Relaxed structures: Zr2CoSb

In Zr2CoSb, every Zr atom was replaced by Ti or Nb. Each began in the structure of Zr2CoSb, and the atoms and the lattice relaxed within its symmetry.

Zr2CoSb (P21/m), relaxed in PBEsol (our DFT code):
{"group": "P2_1/m", "cell": {"a": 5.617, "b": 3.736, "c": 7.728, "beta": 108.8}, "sites": [["Co", "2e", 0.12, 0.75, 0.7987], ["Sb", "2e", 0.3772, 0.25, 0.7089], ["Zr", "2e", 0.1727, 0.75, 0.3992], ["Zr", "2e", 0.2448, 0.25, 0.0516]]}

Zr2CoSb (P21/m), relaxed in optPBE-vdW (VASP):
{"group": "P2_1/m", "cell": {"a": 5.712, "b": 3.793, "c": 7.831, "beta": 108.4}, "sites": [["Co", "2e", 0.114, 0.75, 0.7979], ["Sb", "2e", 0.3802, 0.25, 0.7091], ["Zr", "2e", 0.1696, 0.75, 0.3992], ["Zr", "2e", 0.2416, 0.25, 0.0513]]}

Zr2CoSb (P21/m), relaxed in HSE06 (our DFT code):
{"group": "P2_1/m", "cell": {"a": 5.618, "b": 3.768, "c": 7.767, "beta": 107.8}, "sites": [["Co", "2e", 0.1057, 0.75, 0.7916], ["Sb", "2e", 0.3771, 0.25, 0.7128], ["Zr", "2e", 0.1726, 0.75, 0.4026], ["Zr", "2e", 0.2375, 0.25, 0.0534]]}

Zr2CoSb (P21/m), relaxed in HISS (our DFT code):
{"group": "P2_1/m", "cell": {"a": 5.599, "b": 3.775, "c": 7.735, "beta": 107.51}, "sites": [["Co", "2e", 0.1034, 0.75, 0.7876], ["Sb", "2e", 0.3782, 0.25, 0.7145], ["Zr", "2e", 0.1719, 0.75, 0.4042], ["Zr", "2e", 0.2348, 0.25, 0.0544]]}

Ti2CoSb (P21/m), relaxed in PBEsol (our DFT code):
{"group": "P2_1/m", "cell": {"a": 5.364, "b": 3.616, "c": 7.157, "beta": 107.92}, "sites": [["Co", "2e", 0.1109, 0.75, 0.7968], ["Sb", "2e", 0.3936, 0.25, 0.7098], ["Ti", "2e", 0.1553, 0.75, 0.3978], ["Ti", "2e", 0.2275, 0.25, 0.0531]]}

Ti2CoSb (P21/m), relaxed in optPBE-vdW (VASP):
{"group": "P2_1/m", "cell": {"a": 5.463, "b": 3.676, "c": 7.25, "beta": 107.69}, "sites": [["Co", "2e", 0.1054, 0.75, 0.7946], ["Sb", "2e", 0.3959, 0.25, 0.7111], ["Ti", "2e", 0.1538, 0.75, 0.3988], ["Ti", "2e", 0.2237, 0.25, 0.0529]]}

Ti2CoSb (P21/m), relaxed in HSE06 (our DFT code):
{"group": "P2_1/m", "cell": {"a": 5.382, "b": 3.632, "c": 7.169, "beta": 106.86}, "sites": [["Co", "2e", 0.0971, 0.75, 0.784], ["Sb", "2e", 0.3947, 0.25, 0.715], ["Ti", "2e", 0.157, 0.75, 0.4028], ["Ti", "2e", 0.2179, 0.25, 0.0542]]}

Ti2CoSb (P21/m), relaxed in HISS (our DFT code):
{"group": "P2_1/m", "cell": {"a": 5.362, "b": 3.626, "c": 7.131, "beta": 106.94}, "sites": [["Co", "2e", 0.0977, 0.75, 0.7824], ["Sb", "2e", 0.3939, 0.25, 0.7158], ["Ti", "2e", 0.1579, 0.75, 0.4042], ["Ti", "2e", 0.216, 0.25, 0.0548]]}

Nb2CoSb (P21/m), spin-polarized, relaxed in PBEsol (our DFT code):
{"group": "P2_1/m", "cell": {"a": 5.359, "b": 3.69, "c": 7.263, "beta": 107.79}, "sites": [["Co", "2e", 0.133, 0.75, 0.8041], ["Nb", "2e", 0.1583, 0.75, 0.4058], ["Nb", "2e", 0.2344, 0.25, 0.0545], ["Sb", "2e", 0.3957, 0.25, 0.7089]]}

Nb2CoSb (P21/m), spin-polarized, relaxed in optPBE-vdW (VASP):
{"group": "P2_1/m", "cell": {"a": 5.464, "b": 3.737, "c": 7.331, "beta": 106.97}, "sites": [["Co", "2e", 0.1342, 0.75, 0.8078], ["Nb", "2e", 0.1494, 0.75, 0.4062], ["Nb", "2e", 0.2315, 0.25, 0.0543], ["Sb", "2e", 0.4004, 0.25, 0.7074]]}

Nb2CoSb (P21/m), spin-polarized, relaxed in HSE06 (our DFT code) (doubtful):
{"group": "P2_1/m", "cell": {"a": 5.371, "b": 3.789, "c": 7.392, "beta": 110.11}, "sites": [["Co", "2e", 0.1046, 0.75, 0.78], ["Nb", "2e", 0.1798, 0.75, 0.4084], ["Nb", "2e", 0.2268, 0.25, 0.056], ["Sb", "2e", 0.3915, 0.25, 0.7178]]}

Ti2CoSb (P21/m), held on the lattice of Zr2CoSb, relaxed in r2SCAN (our DFT code):
{"group": "P2_1/m", "cell": {"a": 5.655, "b": 3.774, "c": 7.802, "beta": 108.09}, "sites": [["Co", "2e", 0.0899, 0.75, 0.794], ["Sb", "2e", 0.3809, 0.25, 0.7167], ["Ti", "2e", 0.1535, 0.75, 0.3926], ["Ti", "2e", 0.2111, 0.25, 0.0489]]}

Ti2CoSb (P21/m), held on the lattice of Zr2CoSb, relaxed in PBEsol (our DFT code):
{"group": "P2_1/m", "cell": {"a": 5.617, "b": 3.736, "c": 7.728, "beta": 108.8}, "sites": [["Co", "2e", 0.0956, 0.75, 0.7986], ["Sb", "2e", 0.3805, 0.25, 0.7143], ["Ti", "2e", 0.1563, 0.75, 0.3912], ["Ti", "2e", 0.2153, 0.25, 0.0486]]}

Ti2CoSb (P21/m), held on the lattice of Zr2CoSb, relaxed in optPBE-vdW (VASP):
{"group": "P2_1/m", "cell": {"a": 5.712, "b": 3.793, "c": 7.832, "beta": 108.4}, "sites": [["Co", "2e", 0.0903, 0.75, 0.7964], ["Sb", "2e", 0.3843, 0.25, 0.7146], ["Ti", "2e", 0.1531, 0.75, 0.3922], ["Ti", "2e", 0.2114, 0.25, 0.0485]]}

Ti2CoSb (P21/m), held on the lattice of Zr2CoSb, relaxed in HSE06 (our DFT code):
{"group": "P2_1/m", "cell": {"a": 5.617, "b": 3.768, "c": 7.767, "beta": 107.8}, "sites": [["Co", "2e", 0.0853, 0.75, 0.7861], ["Sb", "2e", 0.3838, 0.25, 0.7191], ["Ti", "2e", 0.1544, 0.75, 0.3969], ["Ti", "2e", 0.2067, 0.25, 0.0531]]}

Ti2CoSb (P21/m), held on the lattice of Zr2CoSb, relaxed in HISS (our DFT code):
{"group": "P2_1/m", "cell": {"a": 5.6, "b": 3.773, "c": 7.737, "beta": 107.5}, "sites": [["Co", "2e", 0.0859, 0.75, 0.7837], ["Sb", "2e", 0.384, 0.25, 0.7196], ["Ti", "2e", 0.154, 0.75, 0.3987], ["Ti", "2e", 0.2046, 0.25, 0.0542]]}
